Relaxed structures: Nb2W2Se7Te

Biaxial strain was applied to Nb2W2Se7Te in the (100) plane. Positive strain is tensile. Indices refer to the conventional cell of the ordered crystal (Cm). The atoms and the rest of the lattice relaxed, so that the only stress is the imposed one.

Nb2W2Se7Te (Cm), -3% biaxial strain in the (100) plane, relaxed in PBE+D3(BJ) (VASP):
{"group": "Cm", "cell": {"a": 26.425, "b": 3.281, "c": 5.678, "beta": 102.35}, "sites": [["Nb", "2a", 0.1218, 0.5, 0.9592], ["Nb", "2a", 0.3765, 0, 0.0501], ["Se", "2a", 0.0554, 0, 0.7195], ["Se", "2a", 0.0561, 0.5, 0.2285], ["Se", "2a", 0.1883, 0, 0.8534], ["Se", "2a", 0.3086, 0.5, 0.1427], ["Se", "2a", 0.3117, 0, 0.6426], ["Se", "2a", 0.4412, 0, 0.7698], ["Se", "2a", 0.4439, 0.5, 0.2784], ["Te", "2a", 0.1984, 0.5, 0.3686], ["W", "2a", 0.1218, 0, 0.4541], ["W", "2a", 0.3763, 0.5, 0.5332]]}

Nb2W2Se7Te (Cm), -1.5% biaxial strain in the (100) plane, relaxed in PBE+D3(BJ) (VASP):
{"group": "Cm", "cell": {"a": 26.204, "b": 3.331, "c": 5.766, "beta": 102.65}, "sites": [["Nb", "2a", 0.1223, 0.5, 0.2996], ["Nb", "2a", 0.376, 0, 0.7028], ["Se", "2a", 0.0543, 0, 0.3871], ["Se", "2a", 0.0587, 0.5, 0.8877], ["Se", "2a", 0.1903, 0, 0.523], ["Se", "2a", 0.3085, 0.5, 0.4758], ["Se", "2a", 0.3115, 0, 0.9831], ["Se", "2a", 0.4406, 0, 0.1126], ["Se", "2a", 0.4435, 0.5, 0.6094], ["Te", "2a", 0.1962, 0.5, 0.0243], ["W", "2a", 0.1221, 0, 0.7742], ["W", "2a", 0.3759, 0.5, 0.2204]]}

Nb2W2Se7Te (Cm), +1.5% biaxial strain in the (100) plane, relaxed in PBE+D3(BJ) (VASP):
{"group": "Cm", "cell": {"a": 26.002, "b": 3.433, "c": 5.941, "beta": 103.19}, "sites": [["Nb", "2a", 0.1241, 0.5, 0.9525], ["Nb", "2a", 0.3778, 0, 0.0591], ["Se", "2a", 0.0578, 0, 0.7227], ["Se", "2a", 0.0599, 0.5, 0.233], ["Se", "2a", 0.1879, 0.5, 0.3604], ["Se", "2a", 0.1902, 0, 0.8553], ["Se", "2a", 0.3101, 0.5, 0.1441], ["Se", "2a", 0.4399, 0, 0.769], ["Se", "2a", 0.4451, 0.5, 0.2779], ["Te", "2a", 0.3051, 0, 0.6336], ["W", "2a", 0.1241, 0, 0.4657], ["W", "2a", 0.3779, 0.5, 0.5266]]}

Nb2W2Se7Te (Cm), +3% biaxial strain in the (100) plane, relaxed in PBE+D3(BJ) (VASP):
{"group": "Cm", "cell": {"a": 25.909, "b": 3.484, "c": 6.029, "beta": 103.38}, "sites": [["Nb", "2a", 0.1222, 0.5, 0.9402], ["Nb", "2a", 0.3758, 0, 0.0467], ["Se", "2a", 0.0552, 0, 0.7224], ["Se", "2a", 0.0607, 0.5, 0.232], ["Se", "2a", 0.1895, 0, 0.8547], ["Se", "2a", 0.3104, 0.5, 0.1464], ["Se", "2a", 0.3124, 0, 0.6393], ["Se", "2a", 0.4397, 0, 0.7659], ["Se", "2a", 0.4416, 0.5, 0.2771], ["Te", "2a", 0.1945, 0.5, 0.3661], ["W", "2a", 0.1221, 0, 0.4738], ["W", "2a", 0.3759, 0.5, 0.5353]]}

Nb2W2Se7Te (Cm), +3% biaxial strain in the (100) plane, other dimensions held, relaxed in PBE+D3(BJ) (VASP):
{"group": "Cm", "cell": {"a": 26.128, "b": 3.484, "c": 6.029, "beta": 103.31}, "sites": [["Nb", "2a", 0.1222, 0.5, 0.3045], ["Nb", "2a", 0.3759, 0, 0.7046], ["Se", "2a", 0.0557, 0, 0.3895], ["Se", "2a", 0.0611, 0.5, 0.8905], ["Se", "2a", 0.189, 0, 0.5236], ["Se", "2a", 0.3108, 0.5, 0.4749], ["Se", "2a", 0.3128, 0, 0.9859], ["Se", "2a", 0.4393, 0, 0.1123], ["Se", "2a", 0.4412, 0.5, 0.6049], ["Te", "2a", 0.194, 0.5, 0.0223], ["W", "2a", 0.1221, 0, 0.7707], ["W", "2a", 0.3759, 0.5, 0.2161]]}
